Computed properties of Cs3Bi3S3TeSe2 (Cm)

This crystal was derived from CsBiSTe (R3m) by replacing 66.7% of the Te by Se in an ordered pattern.

Our DFT code relaxed the cell in HSE06, with our DFT code's soft PAW datasets, plane waves to 420 eV, Gaussian smearing of 0.02 eV, and energies, forces and stresses corrected to twice the k-points along each axis by r2SCAN's change. A copy was also relaxed with r2SCAN (our DFT code) and the machine-learned potential MACE-MPA-0.

Computing times, on virtual CPUs of a shared AMD EPYC server
Method | k-points | One run
HSE06 (our DFT code) | 2×2×2 | 70 s on 1 CPU
r2SCAN (our DFT code) | 4×4×3 | 2 min on 1 CPU
r2SCAN+rVV10 (VASP) | 4×4×3 | not given
TASK (VASP) | 4×4×3 | not given
MACE-MPA-0 | n/a | under 1 s on 1 CPU
One run is the wall time to compute the 12-atom cell from scratch, at fixed geometry with those k-points, plus any analysis of its bands, orbitals and charges, which differs between methods. Semilocal runs correct the energies, forces and stresses of HSE06 (our DFT code) for a coarse k-mesh, and a single run's time leaves them out.

Spin-orbit coupling is left out of the properties listed below, though the crystal holds Bi and Te. The formation energy's elemental references include the S8 molecule. The HSE06 k-mesh is coarse, which can put its gap about 0.05 eV off.

The crystal is monoclinic (Cm). Its primitive cell in fractional coordinates:
a, b, c = 7.49, 7.465, 8.688 Å; α, β, γ = 106.99°, 98.37°, 60.11°
S 0.0173 0.7572 0.2762
S 0.3333 0.0807 0.2773
S 0.6493 0.4412 0.2762
Se 0.6804 0.8845 0.6526
Se 0.9863 0.2316 0.6526
Te 0.3333 0.548 0.6728
Cs 0.9857 0.0139 0.9884
Cs 0.3333 0.3088 0.9885
Cs 0.6809 0.6663 0.9884
Bi 0.3333 0.8179 0.441
Bi 0.6758 0.1439 0.4636
Bi 0.9909 0.4863 0.4636

At 0 K, PBEsol in our DFT code finds no imaginary vibration at the zone centre. Its HSE06 energy of mixing from CsBiSTe and CsBiSSe in the R3m structure is +5 meV/atom.

Band gap (eV): HSE06 gives 1.74, r2SCAN gives 1.45
Formation energy (eV/atom): HSE06 gives −0.774, r2SCAN gives −0.871, MACE-MPA-0 gives −0.748
Volume per atom (Å³): HSE06 gives 33.56, r2SCAN gives 33.64, MACE-MPA-0 gives 34.55
Bulk modulus (GPa): HSE06 gives 27, r2SCAN gives 33, MACE-MPA-0 gives 31